Relaxed structures: Cd2HgZnS4

The Zn and Cd atoms of Cd2HgZnS4 were arranged in different patterns on the sites that they share. All patterns used one cell of 16 atoms with 6 of these sites, and the atoms and the lattice relaxed.

Cd2HgZnS4 (P3m1), P3m1 order with 40% unlike pairs, relaxed in PBEsol (VASP):
{"group": "P3m1", "cell": {"a": 4.04, "c": 13.326}, "sites": [["Cd", "1b", "1/3", "2/3", 0.0107], ["Cd", "1b", "1/3", "2/3", 0.4915], ["Hg", "1a", 0, 0, 0.7528], ["S", "1a", 0, 0, 0.942], ["S", "1b", "1/3", "2/3", 0.2002], ["S", "1b", "1/3", "2/3", 0.6801], ["S", "1c", "2/3", "1/3", 0.4234], ["Zn", "1c", "2/3", "1/3", 0.2493]]}

Cd2HgZnS4 (P3m1), P3m1 order with 20% unlike pairs, relaxed in PBEsol (VASP):
{"group": "P3m1", "cell": {"a": 4.044, "c": 13.293}, "sites": [["Cd", "1b", "1/3", "2/3", 0.9984], ["Cd", "1c", "2/3", "1/3", 0.7397], ["Hg", "1a", 0, 0, 0.2565], ["S", "1a", 0, 0, 0.0666], ["S", "1b", "1/3", "2/3", 0.328], ["S", "1b", "1/3", "2/3", 0.8091], ["S", "1c", "2/3", "1/3", 0.5497], ["Zn", "1b", "1/3", "2/3", 0.502]]}

Cd2HgZnS4 (P3m1), P3m1 order with 10% unlike pairs, relaxed in PBEsol (VASP):
{"group": "P3m1", "cell": {"a": 4.043, "c": 26.621}, "sites": [["Cd", "1a", 0, 0, 0.8767], ["Cd", "1c", "2/3", "1/3", 0.0057], ["Cd", "1c", "2/3", "1/3", 0.4882], ["Cd", "1c", "2/3", "1/3", 0.7479], ["Hg", "1b", "1/3", "2/3", 0.1346], ["Hg", "1b", "1/3", "2/3", 0.6172], ["S", "1a", 0, 0, 0.281], ["S", "1a", 0, 0, 0.7822], ["S", "1b", "1/3", "2/3", 0.0398], ["S", "1b", "1/3", "2/3", 0.5224], ["S", "1c", "2/3", "1/3", 0.1704], ["S", "1c", "2/3", "1/3", 0.3933], ["S", "1c", "2/3", "1/3", 0.6535], ["S", "1c", "2/3", "1/3", 0.9112], ["Zn", "1a", 0, 0, 0.3685], ["Zn", "1c", "2/3", "1/3", 0.2573]]}
